Relaxed structures: GeSi2

In GeSi2, every Ge atom was replaced by C or Sn. Each began in the structure of GeSi2, and the atoms and the lattice relaxed within its symmetry.

CSi2 (Cm), relaxed in PBEsol:
{"group": "Cm", "cell": {"a": 5.729, "b": 9.962, "c": 5.897, "beta": 108.16}, "sites": [["C", "2a", 0.268, 0.5, 0.2935], ["C", "2a", 0.3554, 0.5, 0.5765], ["C", "4b", 0.372, 0.1692, 0.6285], ["Si", "2a", 0.2371, 0, 0.7165], ["Si", "2a", 0.4265, 0, 0.139], ["Si", "4b", 0.2333, 0.3381, 0.7128], ["Si", "4b", 0.266, 0.1693, 0.2897], ["Si", "4b", 0.3602, 0.359, 0.1312]]}

SnSi2 (Cm), relaxed in PBEsol:
{"group": "Cm", "cell": {"a": 7.099, "b": 12.301, "c": 7.108, "beta": 109.41}, "sites": [["Si", "2a", 0.2571, 0, 0.7695], ["Si", "2a", 0.3537, 0, 0.1178], ["Si", "4b", 0.2438, 0.1656, 0.2302], ["Si", "4b", 0.2557, 0.3296, 0.7701], ["Si", "4b", 0.3835, 0.3213, 0.1197], ["Sn", "2a", 0.2452, 0.5, 0.2334], ["Sn", "2a", 0.3801, 0.5, 0.6472], ["Sn", "4b", 0.374, 0.1657, 0.6211]]}

SnSi2 (Cm), held on the lattice of GeSi2, relaxed in PBEsol:
{"group": "Cm", "cell": {"a": 6.741, "b": 11.674, "c": 6.739, "beta": 109.44}, "sites": [["Si", "2a", 0.1366, 0.5, 0.8792], ["Si", "2a", 0.2491, 0.5, 0.2302], ["Si", "4b", 0.1068, 0.1796, 0.8766], ["Si", "4b", 0.2488, 0.335, 0.7711], ["Si", "4b", 0.2532, 0.1713, 0.2275], ["Sn", "2a", 0.1297, 0, 0.3535], ["Sn", "2a", 0.2455, 0, 0.7691], ["Sn", "4b", 0.1357, 0.3343, 0.3837]]}
